Relaxed structures: BiSb3S3Te3

Sheets with different numbers of (100) layers were taken from layered BiSb3S3Te3, stacked as in the bulk. Indices refer to the conventional cell of the ordered crystal (Cm). Each sheet stands free in vacuum, and its atoms and in-plane lattice relaxed.

BiSb3S3Te3 (Cm), relaxed in PBE+D3(BJ) (VASP):
{"group": "Cm", "cell": {"a": 19.218, "b": 4.11, "c": 7.084, "beta": 97.47}, "sites": [["Bi", "2a", 0.1, 0.5, 0.186], ["S", "2a", 0.0082, 0, 0.0016], ["S", "2a", 0.1734, 0, 0.4014], ["S", "2a", 0.18, 0.5, 0.8815], ["Sb", "2a", 0.1076, 0, 0.7036], ["Sb", "2a", 0.4001, 0.5, 0.2906], ["Sb", "2a", 0.4069, 0, 0.8186], ["Te", "2a", 0.0033, 0.5, 0.5054], ["Te", "2a", 0.3039, 0, 0.1016], ["Te", "2a", 0.3166, 0.5, 0.6098]]}
